Relaxed structures: InBi

Films of InBi with (11-20) faces were cut to different thicknesses. Each has the bulk's composition, and bare surfaces. The in-plane lattice was held at the bulk's, and all atoms relaxed.

InBi (P-6m2), relaxed in r2SCAN:
{"group": "P-6m2", "cell": {"a": 3.475, "c": 5.621}, "sites": [["Bi", "1d", "1/3", "2/3", 0.5], ["In", "1a", 0, 0, 0]]}

InBi (P-6m2), relaxed in PBEsol:
{"group": "P-6m2", "cell": {"a": 3.431, "c": 5.553}, "sites": [["Bi", "1d", "1/3", "2/3", 0.5], ["In", "1a", 0, 0, 0]]}

InBi (P-6m2), relaxed in r2SCAN+SOC:
{"group": "P-6m2", "cell": {"a": 3.513, "c": 5.612}, "sites": [["Bi", "1d", "1/3", "2/3", 0.5], ["In", "1a", 0, 0, 0]]}

The (11-20) surface of InBi (P-6m2), 5.1 Å film, relaxed in r2SCAN:
6
Lattice="5.621 0 0 0 6.018 0 0 0 16.4322" pbc="T T F"
In 0 3.122 6.339
Bi 2.811 0.873 6.712
In 0 0.052 8.216
Bi 2.811 3.994 8.216
Bi 2.811 0.873 9.721
In 0 3.122 10.093

The (11-20) surface of InBi (P-6m2), 5.1 Å film, relaxed in PBEsol:
6
Lattice="5.5526 0 0 0 5.9418 0 0 0 16.4322" pbc="T T F"
In 0 3.022 6.409
Bi 2.776 0.917 6.717
In 0 0.023 8.216
Bi 2.776 3.983 8.216
Bi 2.776 0.917 9.715
In 0 3.022 10.023

The (11-20) surface of InBi (P-6m2), 5.1 Å film, relaxed in r2SCAN+SOC:
6
Lattice="5.6129 0 0 0 6.0848 0 0 0 16.4322" pbc="T T F"
In 0 3.264 6.327
Bi 2.806 0.971 6.692
Bi 2.806 3.744 8.216
In 0 6.041 8.216
Bi 2.806 0.971 9.74
In 0 3.264 10.106

The (11-20) surface of InBi (P-6m2), 8.6 Å film, relaxed in r2SCAN:
10
Lattice="5.621 0 0 0 6.018 0 0 0 19.8645" pbc="T T F"
Bi 2.811 1.042 6.545
In 0 2.842 6.764
Bi 2.811 4.149 7.822
In 0 0.015 8.229
Bi 2.811 0.896 9.932
In 0 3.068 9.932
In 0 0.015 11.636
Bi 2.811 4.149 12.042
In 0 2.842 13.101
Bi 2.811 1.042 13.319

The (11-20) surface of InBi (P-6m2), 8.6 Å film, relaxed in PBEsol:
10
Lattice="5.5526 0 0 0 5.9418 0 0 0 19.8645" pbc="T T F"
Bi 2.776 1.029 6.605
In 0 2.821 6.762
Bi 2.776 4.032 7.945
In 0 0.009 8.247
Bi 2.776 0.988 9.932
In 0 3.038 9.932
In 0 0.009 11.618
Bi 2.776 4.032 11.919
In 0 2.821 13.102
Bi 2.776 1.029 13.26

The (11-20) surface of InBi (P-6m2), 8.6 Å film, relaxed in r2SCAN+SOC:
10
Lattice="5.6129 0 0 0 6.0848 0 0 0 19.8645" pbc="T T F"
Bi 2.806 1.406 6.411
In 0 2.55 6.95
Bi 2.806 4.578 7.561
In 0 5.632 8.377
Bi 2.806 1.317 9.932
In 0 2.803 9.932
In 0 5.632 11.488
Bi 2.806 4.578 12.303
In 0 2.55 12.914
Bi 2.806 1.406 13.453

The (11-20) surface of InBi (P-6m2), 12.0 Å film, relaxed in r2SCAN:
14
Lattice="5.621 0 0 0 6.018 0 0 0 23.2967" pbc="T T F"
Bi 2.811 1.083 6.616
In 0 2.852 6.761
In 0 5.871 8.096
Bi 2.811 4.21 8.155
Bi 2.811 1.057 9.697
In 0 2.833 10.088
Bi 2.811 4.333 11.648
In 0 5.99 11.648
In 0 2.833 13.208
Bi 2.811 1.057 13.599
Bi 2.811 4.21 15.142
In 0 5.871 15.2
In 0 2.852 16.536
Bi 2.811 1.083 16.68

The (11-20) surface of InBi (P-6m2), 12.0 Å film, relaxed in PBEsol:
14
Lattice="5.5526 0 0 0 5.9418 0 0 0 23.2967" pbc="T T F"
Bi 2.776 1.031 6.74
In 0 2.873 6.727
Bi 2.776 4.025 8.232
In 0 5.851 8.188
Bi 2.776 0.994 9.856
In 0 2.959 10.062
In 0 0.056 11.648
Bi 2.776 4.094 11.648
In 0 2.959 13.235
Bi 2.776 0.994 13.441
Bi 2.776 4.025 15.065
In 0 5.851 15.109
Bi 2.776 1.031 16.556
In 0 2.873 16.57

The (11-20) surface of InBi (P-6m2), 15.4 Å film, relaxed in r2SCAN:
18
Lattice="5.621 0 0 0 6.018 0 0 0 26.729" pbc="T T F"
Bi 2.811 1.681 5.869
In 0 2.405 6.977
Bi 2.811 4.918 7.238
In 0 5.135 8.613
Bi 2.811 1.565 8.934
In 0 2.442 10.185
In 0 5.748 11.614
Bi 2.811 4.322 11.84
Bi 2.811 1.127 13.364
In 0 2.618 13.364
Bi 2.811 4.322 14.889
In 0 5.748 15.115
In 0 2.442 16.544
Bi 2.811 1.565 17.795
In 0 5.135 18.116
Bi 2.811 4.918 19.491
In 0 2.405 19.752
Bi 2.811 1.681 20.86

The (11-20) surface of InBi (P-6m2), 15.4 Å film, relaxed in PBEsol:
18
Lattice="5.5526 0 0 0 5.9418 0 0 0 26.729" pbc="T T F"
Bi 2.776 1.385 6.21
In 0 2.318 7.192
Bi 2.776 4.455 7.534
In 0 5.297 8.714
Bi 2.776 1.379 9.299
In 0 2.69 10.311
In 0 5.925 11.729
Bi 2.776 4.189 11.796
Bi 2.776 1.146 13.364
In 0 2.999 13.364
Bi 2.776 4.189 14.933
In 0 5.925 15
In 0 2.69 16.417
Bi 2.776 1.379 17.43
In 0 5.297 18.015
Bi 2.776 4.455 19.195
In 0 2.318 19.537
Bi 2.776 1.385 20.519

The (11-20) surface of InBi (P-6m2), 15.4 Å film, relaxed in r2SCAN+SOC:
18
Lattice="5.6129 0 0 0 6.0848 0 0 0 26.729" pbc="T T F"
Bi 2.806 1.66 5.975
In 0 2.404 7.112
Bi 2.806 4.905 7.247
In 0 5.216 8.714
Bi 2.806 1.49 9.107
In 0 2.515 10.266
In 0 5.893 11.731
Bi 2.806 4.354 11.786
Bi 2.806 1.152 13.364
In 0 2.822 13.364
Bi 2.806 4.354 14.943
In 0 5.893 14.998
In 0 2.515 16.463
Bi 2.806 1.49 17.622
In 0 5.216 18.015
Bi 2.806 4.905 19.482
In 0 2.404 19.617
Bi 2.806 1.66 20.754
